Relaxed structures: C14H14N4O4

In C14H14N4O4, every O atom was replaced by S, Se or Te. Each began in the structure of C14H14N4O4, and the atoms and the lattice relaxed within its symmetry.

C14H14N4O4 (P-1), relaxed in vdW-DF3-opt2 (Quantum ESPRESSO):
{"group": "P-1", "cell": {"a": 4.597, "b": 8.554, "c": 8.811, "alpha": 107.67, "beta": 95.92, "gamma": 97.68}, "sites": [["C", "2i", 0.0407, 0.2423, 0.5296], ["C", "2i", 0.0513, 0.5194, 0.1996], ["C", "2i", 0.0658, 0.0905, 0.0159], ["C", "2i", 0.1655, 0.5245, 0.7149], ["C", "2i", 0.1676, 0.791, 0.3755], ["C", "2i", 0.2123, 0.4019, 0.5769], ["C", "2i", 0.2868, 0.1149, 0.9059], ["H", "2i", 0.0655, 0.1477, 0.4178], ["H", "2i", 0.107, 0.4289, 0.0933], ["H", "2i", 0.112, 0.8377, 0.9995], ["H", "2i", 0.1791, 0.1493, 0.142], ["H", "2i", 0.2906, 0.6518, 0.7516], ["H", "2i", 0.3075, 0.914, 0.4044], ["H", "2i", 0.44, 0.7107, 0.1423], ["N", "2i", 0.2115, 0.6741, 0.2426], ["N", "2i", 0.4173, 0.4291, 0.4735], ["O", "2i", 0.3518, 0.0003, 0.7978], ["O", "2i", 0.4036, 0.2746, 0.9386]]}

C14H14N4S4 (P-1), relaxed in rVV10 (our DFT code):
{"group": "P-1", "cell": {"a": 4.893, "b": 9.173, "c": 9.372, "alpha": 108.06, "beta": 95.76, "gamma": 96.69}, "sites": [["C", "2i", 0.0336, 0.5219, 0.2279], ["C", "2i", 0.0566, 0.0847, 0.0122], ["C", "2i", 0.0781, 0.7881, 0.3772], ["C", "2i", 0.122, 0.2472, 0.5393], ["C", "2i", 0.1655, 0.5208, 0.6921], ["C", "2i", 0.2461, 0.4029, 0.5735], ["C", "2i", 0.2749, 0.1147, 0.9157], ["H", "2i", 0.1125, 0.4402, 0.1356], ["H", "2i", 0.1168, 0.8544, 0.0102], ["H", "2i", 0.1443, 0.1444, 0.1318], ["H", "2i", 0.1805, 0.158, 0.4459], ["H", "2i", 0.1884, 0.9038, 0.3957], ["H", "2i", 0.2543, 0.6425, 0.7192], ["H", "2i", 0.2979, 0.6993, 0.1969], ["N", "2i", 0.1487, 0.6729, 0.264], ["N", "2i", 0.4432, 0.4288, 0.4814], ["S", "2i", 0.3409, 0.975, 0.7628], ["S", "2i", 0.4415, 0.3022, 0.9692]]}

C14H14N4S4 (P-1), relaxed in vdW-DF3-opt2 (Quantum ESPRESSO):
{"group": "P-1", "cell": {"a": 4.903, "b": 9.136, "c": 9.168, "alpha": 107.76, "beta": 97.05, "gamma": 96.36}, "sites": [["C", "2i", 0.0384, 0.2282, 0.5234], ["C", "2i", 0.054, 0.0107, 0.0845], ["C", "2i", 0.0746, 0.3746, 0.7897], ["C", "2i", 0.1278, 0.542, 0.2459], ["C", "2i", 0.1618, 0.6914, 0.52], ["C", "2i", 0.2474, 0.5745, 0.402], ["C", "2i", 0.2766, 0.9158, 0.1143], ["H", "2i", 0.1221, 0.136, 0.441], ["H", "2i", 0.1226, 0.0196, 0.8586], ["H", "2i", 0.1353, 0.135, 0.1488], ["H", "2i", 0.1835, 0.3922, 0.9069], ["H", "2i", 0.1937, 0.4495, 0.156], ["H", "2i", 0.2484, 0.7169, 0.6428], ["H", "2i", 0.3028, 0.1941, 0.7013], ["N", "2i", 0.1503, 0.2631, 0.6746], ["N", "2i", 0.4464, 0.4825, 0.4283], ["S", "2i", 0.3466, 0.7632, 0.9739], ["S", "2i", 0.4424, 0.9702, 0.3021]]}

C14H14N4Se4 (P-1), relaxed in rVV10 (our DFT code):
{"group": "P-1", "cell": {"a": 5.027, "b": 9.46, "c": 9.484, "alpha": 109.08, "beta": 95.36, "gamma": 97.27}, "sites": [["C", "2i", 0.0385, 0.5322, 0.2434], ["C", "2i", 0.0403, 0.793, 0.3795], ["C", "2i", 0.0522, 0.0826, 0.0096], ["C", "2i", 0.1559, 0.2451, 0.5404], ["C", "2i", 0.1569, 0.5129, 0.6803], ["C", "2i", 0.2586, 0.3994, 0.5695], ["C", "2i", 0.2738, 0.1099, 0.9199], ["H", "2i", 0.1186, 0.8653, 0.0225], ["H", "2i", 0.1228, 0.1485, 0.1294], ["H", "2i", 0.1298, 0.4537, 0.1569], ["H", "2i", 0.1308, 0.9083, 0.394], ["H", "2i", 0.2291, 0.6328, 0.7039], ["H", "2i", 0.2329, 0.1583, 0.4548], ["H", "2i", 0.2739, 0.7098, 0.2094], ["N", "2i", 0.1312, 0.6819, 0.2744], ["N", "2i", 0.4562, 0.4283, 0.4843], ["Se", "2i", 0.3485, 0.961, 0.7536], ["Se", "2i", 0.4635, 0.3078, 0.9811]]}

C14H14N4Se4 (P-1), relaxed in vdW-DF3-opt2 (Quantum ESPRESSO):
{"group": "P-1", "cell": {"a": 5.093, "b": 9.141, "c": 9.488, "alpha": 109.39, "beta": 98.62, "gamma": 95.71}, "sites": [["C", "2i", 0.0266, 0.3684, 0.7941], ["C", "2i", 0.0509, 0.2482, 0.5337], ["C", "2i", 0.0511, 0.0079, 0.0823], ["C", "2i", 0.1471, 0.6754, 0.5118], ["C", "2i", 0.1721, 0.5514, 0.2443], ["C", "2i", 0.262, 0.5725, 0.3986], ["C", "2i", 0.2786, 0.9211, 0.1093], ["H", "2i", 0.1068, 0.3758, 0.9103], ["H", "2i", 0.1113, 0.1336, 0.1549], ["H", "2i", 0.1187, 0.0356, 0.8723], ["H", "2i", 0.1528, 0.1663, 0.4546], ["H", "2i", 0.2109, 0.6924, 0.6326], ["H", "2i", 0.2631, 0.4727, 0.1571], ["H", "2i", 0.2767, 0.2038, 0.7108], ["N", "2i", 0.1318, 0.2716, 0.6832], ["N", "2i", 0.4633, 0.4883, 0.4284], ["Se", "2i", 0.3524, 0.7522, 0.959], ["Se", "2i", 0.472, 0.9879, 0.3076]]}
